Computed properties of Mo2O2BrCl7 (P1)

Mo2O2BrCl7 was modelled from MoOCl4 (I4) by replacing 12.5% of the Cl by Br in an ordered pattern.

How was it computed?
The DFT code relaxed the cell in r2SCAN+D3(BJ), with the DFT code's soft PAW datasets, plane waves to 500 eV, Gaussian smearing of 0.02 eV. A copy was also relaxed with the hybrid HSE06+D3(BJ) and rVV10.

Computing times, on virtual CPUs of a shared AMD EPYC server
Method | k-points | One run
r2SCAN+D3(BJ) | 4×4×3 | 86 s on 1 CPU
rVV10 | 4×4×3 | 41 s on 1 CPU
r2SCAN+rVV10 | 4×4×3 | 41 s on 1 CPU
HSE06+D3(BJ) | 3×3×2 | 89 s on 1 CPU
One run is the wall time to compute the 12-atom cell from scratch, at fixed geometry with those k-points, plus any analysis of its bands, orbitals and charges, which differs between methods. Semilocal runs correct the energies, forces and stresses of HSE06+D3(BJ) for a coarse k-mesh, and a single run's time leaves them out.

The formation energy's elemental references include the Br2 molecule. HSE06+D3(BJ): In tests on layered crystals, this functional made a layer's own lattice about 1% too small, and put the layers about 3% too close. The HSE06+D3(BJ) k-mesh is coarse, which can put its gap about 0.05 eV off.

Where are the atoms?
The crystal is triclinic, P1 (No. 1), with a = 6.256 Å, b = 6.304 Å, c = 8.040 Å, α = 71.7°, β = 71.4°, γ = 83.3°. Its sites are O (0.004, 0.003, 0.288), (0.994, 0.001, 0.791); Br (0.203, 0.651, 0.084); Cl (0.191, 0.670, 0.581), (0.668, 0.819, 0.179), (0.671, 0.815, 0.670), (0.806, 0.334, 0.015), (0.807, 0.331, 0.512), (0.329, 0.184, 0.425), (0.329, 0.188, 0.913); Mo (0.997, 0.003, 0.000), (0.000, 0.001, 0.500).

What does the calculation predict?
Band gap (eV): r2SCAN+D3(BJ) gives 1.23, HSE06+D3(BJ) gives 1.93, rVV10 gives 0.94
Formation energy (eV/atom): r2SCAN+D3(BJ) gives −1.283, HSE06+D3(BJ) gives −1.106, rVV10 gives −1.284
Volume per atom (Å³): r2SCAN+D3(BJ) gives 23.76, HSE06+D3(BJ) gives 23.51, rVV10 gives 23.38
Bulk modulus (GPa): HSE06+D3(BJ) gives 11, rVV10 gives 17

In r2SCAN+D3(BJ) the gap is nearly direct in this ordered cell; the valence edge is mainly Br p and Cl p; the conduction edge is mainly Mo d and Cl p.

What is known of its stability?
At 0 K, r2SCAN+D3(BJ) finds no imaginary vibration at the zone centre.